Crystal record: LuC8 (P6/mmm)

LuC8 was modelled from LaC8 (P6/mmm) by replacing La by Lu.

The geometry is from r2SCAN (our DFT code, 500 eV cutoff) under symmetry constraints. Values from PBEsol (our DFT code), the machine-learned potential MACE-MPA-0 and optB86b-vdW (VASP) follow a separate relaxation.

Computing times, on virtual CPUs of a shared AMD EPYC server
Method | k-points | One run
r2SCAN (our DFT code) | 8×8×7 | 23 s on 1 CPU
r2SCAN (VASP) | 8×8×7 | not given
PBEsol (our DFT code) | 8×8×7 | 16 s on 1 CPU
optB86b-vdW (VASP) | 8×8×7 | not given
r2SCAN+rVV10 (VASP) | 8×8×7 | not given
HSE06 (our DFT code) | 8×8×7 | 33 s on 4 CPUs
N12-SX (VASP) | 8×8×8 | not given
MACE-MPA-0 | n/a | under 1 s on 1 CPU
One run is the wall time to compute the 9-atom cell from scratch, at fixed geometry with those k-points, plus any analysis of its bands, orbitals and charges, which differs between methods. N12-SX (VASP) takes its exact exchange from every second k-point along each axis.

The formation energy's elemental references include diamond-cubic C. The density of states is a broadened average over interpolated bands, and can be 20% or more from the value at the Fermi level itself.

Property | Method and value
Formation energy (eV/atom) | r2SCAN gives −0.043, PBEsol gives 0.015, MACE-MPA-0 gives −0.109, optB86b-vdW gives 0.024
Volume per atom (Å³) | r2SCAN gives 9.96, PBEsol gives 9.88, MACE-MPA-0 gives 9.82, optB86b-vdW gives 10.02
Bulk modulus (GPa) | PBEsol gives 198, MACE-MPA-0 gives 241
Density of states at E_F (states/eV per atom) | r2SCAN gives 0.18, PBEsol gives 0.19, optB86b-vdW gives 0.19
Shear modulus (GPa) | PBEsol gives 114, MACE-MPA-0 gives 101
Highest phonon at Γ (cm⁻¹) | PBEsol gives 1487, MACE-MPA-0 gives 1274

It has no band gap in r2SCAN, and the states at the Fermi level are mainly C p and Lu d. It has none in HSE06 or N12-SX either.

At 0 K, PBEsol finds an imaginary vibration in a supercell of 108 atoms, which may only come from too few k-points.

The crystal is hexagonal, P6/mmm (No. 191), with a = 4.999 Å, c = 4.141 Å. Its sites are C 2d (1/3, 2/3, 1/2), 6m (0.1683, 0.3366, 1/2); Lu 1a (0, 0, 0).